Crystal record: MgZn4S5 (I-4m2)

This crystal was built from CdZn4S5 (I-4m2; itself made from CdZn4Se5 by substitution) by replacing Cd by Mg.

How was it computed?
Structure relaxed by PBE in the program VASP. Also run on that structure: the hybrid B3LYP (VASP). Relaxed separately: the machine-learned potential PET-MAD-S 1.6.

Computing times, on virtual CPUs of a shared server
Method | k-points | One run
PBE (VASP) | 6×6×6 | 4.4 min on 1 CPU
B3LYP (VASP) | 3×3×3 | 4.3 min on 8 CPUs
PET-MAD-S 1.6 | n/a | under 1 s on 1 CPU
One run is the wall time to compute the 10-atom cell from scratch, at fixed geometry with those k-points, plus any analysis of its bands, orbitals and charges, which differs between methods.

The formation energy's elemental references include the S8 molecule.

Where are the atoms?
data_MgZn4S5
_symmetry_space_group_name_H-M 'I-4m2'
_symmetry_Int_Tables_number 119
_cell_length_a 3.882
_cell_length_b 3.882
_cell_length_c 27.519
_cell_angle_alpha 90
_cell_angle_beta 90
_cell_angle_gamma 90
loop_
_atom_site_label
_atom_site_fract_x
_atom_site_fract_y
_atom_site_fract_z
S1 0 0.5 0.25
S2 0.5 0 0.152
S3 0 0.5 0.0539
Zn1 0 0 0.103
Zn2 0 0 0.299
Mg1 0 0 0.5

Mg has 4 S at 2.44 Å; Zn has 4 S at 2.36 to 2.37 Å.

What does the calculation predict?
Band gap (eV): PBE gives 2.21, B3LYP gives 3.67
Formation energy (eV/atom): PBE gives −0.921, PET-MAD-S 1.6 gives −1.149
Volume per atom (Å³): PBE gives 20.73, PET-MAD-S 1.6 gives 20.16
Bulk modulus (GPa): PET-MAD-S 1.6 gives 72
Harmonic-mean electron mass (m_e): PBE gives 0.187
Harmonic-mean hole mass (m_e): PBE gives 0.45

In PBE the gap is direct; the valence edge is mainly S p; the conduction edge is mainly Zn s and S s.

What is known of its stability?
At 0 K, PET-MAD-S 1.6 finds no imaginary vibration in a supercell of 40 atoms.